Relaxed structures: CaAgBi

In CaAgBi, every Ca atom was replaced by Sr or Ba. Each began in the structure of CaAgBi, and the atoms and the lattice relaxed within its symmetry.

CaAgBi (P63mc), relaxed in LDA (VASP):
{"group": "P6_3mc", "cell": {"a": 4.751, "c": 7.581}, "sites": [["Ag", "2b", "1/3", "2/3", 0.182], ["Bi", "2b", "1/3", "2/3", 0.7848], ["Ca", "2a", 0, 0, 0.0019]]}

CaAgBi (P63mc), relaxed in HISS (our DFT code):
{"group": "P6_3mc", "cell": {"a": 4.858, "c": 7.865}, "sites": [["Ag", "2b", "1/3", "2/3", 0.1865], ["Bi", "2b", "1/3", "2/3", 0.7835], ["Ca", "2a", 0, 0, 0.4988]]}

CaAgBi (P63mc), relaxed in WC (SIESTA):
{"group": "P6_3mc", "cell": {"a": 4.831, "c": 7.687}, "sites": [["Ag", "2b", "1/3", "2/3", 0.1843], ["Bi", "2b", "1/3", "2/3", 0.7839], ["Ca", "2a", 0, 0, 0.0005]]}

SrAgBi (P63mc), relaxed in r2SCAN (our DFT code):
{"group": "P6_3mc", "cell": {"a": 4.904, "c": 8.675}, "sites": [["Ag", "2b", "1/3", "2/3", 0.224], ["Bi", "2b", "1/3", "2/3", 0.753], ["Sr", "2a", 0, 0, 0.4917]]}

SrAgBi (P63mc), relaxed in LDA (VASP):
{"group": "P6_3mc", "cell": {"a": 4.852, "c": 7.964}, "sites": [["Ag", "2b", "1/3", "2/3", 0.1948], ["Bi", "2b", "1/3", "2/3", 0.7769], ["Sr", "2a", 0, 0, 0.497]]}

SrAgBi (P63mc), relaxed in HISS (our DFT code):
{"group": "P6_3mc", "cell": {"a": 4.902, "c": 8.637}, "sites": [["Ag", "2b", "1/3", "2/3", 0.2216], ["Bi", "2b", "1/3", "2/3", 0.7561], ["Sr", "2a", 0, 0, 0.4909]]}

SrAgBi (P63mc), relaxed in WC (SIESTA):
{"group": "P6_3mc", "cell": {"a": 4.924, "c": 8.082}, "sites": [["Ag", "2b", "1/3", "2/3", 0.1944], ["Bi", "2b", "1/3", "2/3", 0.7775], ["Sr", "2a", 0, 0, 0.4968]]}

BaAgBi (P63/mmc), relaxed in HISS (our DFT code):
{"group": "P6_3/mmc", "cell": {"a": 4.973, "c": 9.32}, "sites": [["Ag", "2d", "1/3", "2/3", 0.75], ["Ba", "2a", 0, 0, 0], ["Bi", "2c", "1/3", "2/3", 0.25]]}

SrAgBi (P63mc), held on the lattice of CaAgBi, relaxed in r2SCAN (our DFT code):
{"group": "P6_3mc", "cell": {"a": 4.85, "c": 7.836}, "sites": [["Ag", "2b", "1/3", "2/3", 0.1973], ["Bi", "2b", "1/3", "2/3", 0.7755], ["Sr", "2a", 0, 0, 0.4959]]}

SrAgBi (P63mc), held on the lattice of CaAgBi, relaxed in PBEsol (our DFT code):
{"group": "P6_3mc", "cell": {"a": 4.809, "c": 7.673}, "sites": [["Ag", "2b", "1/3", "2/3", 0.195], ["Bi", "2b", "1/3", "2/3", 0.7772], ["Sr", "2a", 0, 0, 0.4965]]}

SrAgBi (P63mc), held on the lattice of CaAgBi, relaxed in LDA (VASP):
{"group": "P6_3mc", "cell": {"a": 4.752, "c": 7.58}, "sites": [["Ag", "2b", "1/3", "2/3", 0.1934], ["Bi", "2b", "1/3", "2/3", 0.7783], ["Sr", "2a", 0, 0, 0.497]]}

SrAgBi (P63mc), held on the lattice of CaAgBi, relaxed in HSE06 (our DFT code):
{"group": "P6_3mc", "cell": {"a": 4.87, "c": 7.833}, "sites": [["Ag", "2b", "1/3", "2/3", 0.1988], ["Bi", "2b", "1/3", "2/3", 0.775], ["Sr", "2a", 0, 0, 0.4949]]}

SrAgBi (P63mc), held on the lattice of CaAgBi, relaxed in HISS (our DFT code):
{"group": "P6_3mc", "cell": {"a": 4.858, "c": 7.869}, "sites": [["Ag", "2b", "1/3", "2/3", 0.2006], ["Bi", "2b", "1/3", "2/3", 0.7734], ["Sr", "2a", 0, 0, 0.4947]]}

SrAgBi (P63mc), held on the lattice of CaAgBi, relaxed in WC (SIESTA):
{"group": "P6_3mc", "cell": {"a": 4.832, "c": 7.686}, "sites": [["Ag", "2b", "1/3", "2/3", 0.1939], ["Bi", "2b", "1/3", "2/3", 0.7781], ["Sr", "2a", 0, 0, 0.4968]]}
